Relaxed structures: CuGaTe2

In CuGaTe2, every Cu atom was replaced by K or Au. Each began in the structure of CuGaTe2, and the atoms and the lattice relaxed within its symmetry.

CuGaTe2 (I-42d), relaxed in BEEF-vdW (VASP):
{"group": "I-42d", "cell": {"a": 6.151, "c": 12.264}, "sites": [["Cu", "4a", 0, 0, 0], ["Ga", "4b", 0, 0, 0.5], ["Te", "8d", 0.2391, 0.75, 0.125]]}

CuGaTe2 (I-42d), relaxed in PBEsol+U (VASP):
{"group": "I-42d", "cell": {"a": 5.994, "c": 11.947}, "sites": [["Cu", "4a", 0, 0, 0], ["Ga", "4b", 0, 0, 0.5], ["Te", "8d", 0.2372, 0.75, 0.125]]}

CuGaTe2 (I-42d), relaxed in r2SCAN0 (our DFT code):
{"group": "I-42d", "cell": {"a": 6.031, "c": 11.952}, "sites": [["Cu", "4a", 0, 0, 0], ["Ga", "4b", 0, 0, 0.5], ["Te", "8d", 0.2444, 0.75, 0.125]]}

CuGaTe2 (I-42d), relaxed in AM05 (SIESTA):
{"group": "I-42d", "cell": {"a": 6.057, "c": 12.101}, "sites": [["Cu", "4a", 0, 0, 0], ["Ga", "4b", 0, 0, 0.5], ["Te", "8d", 0.2374, 0.75, 0.125]]}

KGaTe2 (I-42d), relaxed in BEEF-vdW (VASP):
{"group": "I-42d", "cell": {"a": 8.018, "c": 9.517}, "sites": [["Ga", "4b", 0, 0, 0.5], ["K", "4a", 0, 0, 0], ["Te", "8d", 0.1639, 0.75, 0.625]]}

KGaTe2 (I-42d), relaxed in PBEsol+U (VASP):
{"group": "I-42d", "cell": {"a": 7.854, "c": 9.145}, "sites": [["Ga", "4b", 0, 0, 0.5], ["K", "4a", 0, 0, 0], ["Te", "8d", 0.1658, 0.75, 0.625]]}

KGaTe2 (I-42d), relaxed in r2SCAN+SOC (our DFT code):
{"group": "I-42d", "cell": {"a": 7.879, "c": 9.394}, "sites": [["Ga", "4b", 0, 0, 0.5], ["K", "4a", 0, 0, 0], ["Te", "8d", 0.1637, 0.75, 0.625]]}

KGaTe2 (I-42d), relaxed in r2SCAN0 (our DFT code):
{"group": "I-42d", "cell": {"a": 7.819, "c": 9.413}, "sites": [["Ga", "4b", 0, 0, 0.5], ["K", "4a", 0, 0, 0], ["Te", "8d", 0.163, 0.75, 0.625]]}

KGaTe2 (I-42d), relaxed in AM05 (SIESTA):
{"group": "I-42d", "cell": {"a": 7.887, "c": 9.506}, "sites": [["Ga", "4b", 0, 0, 0.5], ["K", "4a", 0, 0, 0], ["Te", "8d", 0.165, 0.75, 0.625]]}

AuGaTe2 (I-42d), relaxed in BEEF-vdW (VASP):
{"group": "I-42d", "cell": {"a": 6.396, "c": 12.515}, "sites": [["Au", "4a", 0, 0, 0], ["Ga", "4b", 0, 0, 0.5], ["Te", "8d", 0.2394, 0.75, 0.625]]}

AuGaTe2 (I-42d), relaxed in PBEsol+U (VASP):
{"group": "I-42d", "cell": {"a": 6.205, "c": 12.256}, "sites": [["Au", "4a", 0, 0, 0], ["Ga", "4b", 0, 0, 0.5], ["Te", "8d", 0.2437, 0.75, 0.625]]}

AuGaTe2 (I-42d), relaxed in r2SCAN+SOC (our DFT code):
{"group": "I-42d", "cell": {"a": 6.244, "c": 12.297}, "sites": [["Au", "4a", 0, 0, 0], ["Ga", "4b", 0, 0, 0.5], ["Te", "8d", 0.2417, 0.75, 0.625]]}

AuGaTe2 (I-42d), relaxed in AM05 (SIESTA):
{"group": "I-42d", "cell": {"a": 6.298, "c": 12.381}, "sites": [["Au", "4a", 0, 0, 0], ["Ga", "4b", 0, 0, 0.5], ["Te", "8d", 0.2407, 0.75, 0.625]]}
